MgY2Zn (P4/mmm)

This crystal was derived from MgLa2Zn (P4/mmm) by replacing La by Y.

How was it computed?
We optimised the atoms and lattice with plane-wave PBEsol, keeping the symmetry. For comparison we relaxed it with the hybrid HSE06.

Computing times, on virtual CPUs of a shared AMD EPYC server
Method | k-points | One run
PBEsol | 10×10×5 | 17 s on 1 CPU
r2SCAN | 10×10×5 | 24 s on 1 CPU
HSE06 | 8×8×4 | 42 s on 2 CPUs
One run is the wall time to compute the 4-atom cell from scratch, at fixed geometry with those k-points, plus any analysis of its bands, orbitals and charges, which differs between methods.

The plasma energy is the unscreened one, from the bands' slopes on the Fermi surface, which was sampled on a fine grid of its own, and not on the k-mesh. It is not the plasmon's energy, which is shifted by transitions between bands. Among metals that have been measured, Drude fits to optical data mostly come within 10% of such values for simple and noble metals. They are up to about 40% lower for transition metals and their compounds, and lower still for strongly correlated ones. The mean over directions is a root mean square. The resistivity is only the part that phonons cause in a perfect, ordered crystal, by the Boltzmann equation with harmonic phonons and no thermal expansion. In tests, half of 74 compounds measured 1.1 to 2 times r2SCAN's value, or 1.2 to 2.1 times PBEsol's, in part from their defects. A quarter measured more, carbides often several times as much, and a few about a third less than was computed. With a mean free path under about 3 nm a real metal's resistivity begins to saturate. That is left out, and may be why PBEsol puts titanium's and vanadium's about 25% high. Vanadium's is 60% high in r2SCAN, which makes its coupling too strong. The mean over directions is the inverse of the mean conductivity, and is near a polycrystal's value. HSE06 tends to make a metal's bands too wide and its moments too large, so a GGA is often nearer to measurement.

Where are the atoms?
data_MgY2Zn
_symmetry_space_group_name_H-M 'P4/mmm'
_symmetry_Int_Tables_number 123
_cell_length_a 3.563
_cell_length_b 3.563
_cell_length_c 7.63
_cell_angle_alpha 90
_cell_angle_beta 90
_cell_angle_gamma 90
loop_
_atom_site_label
_atom_site_fract_x
_atom_site_fract_y
_atom_site_fract_z
Mg1 0.5 0.5 0
Zn1 0.5 0.5 0.5
Y1 0 0 0.2777

What does the calculation predict?
Property | Method and value
Formation energy (eV/atom) | PBEsol gives −0.226, HSE06 gives −0.268
Volume per atom (Å³) | PBEsol gives 24.21, HSE06 gives 25.49
Resistivity from phonons at 300 K (mean over directions), in μΩ cm | PBEsol gives 85.5
Drude plasma energy (mean over directions), in eV | PBEsol gives 2.75

It has no band gap in PBEsol, and the states at the Fermi level are mainly Y d. It has none in HSE06 either.

What is known of its stability?
At 0 K, PBEsol finds no imaginary vibration in a supercell of 128 atoms.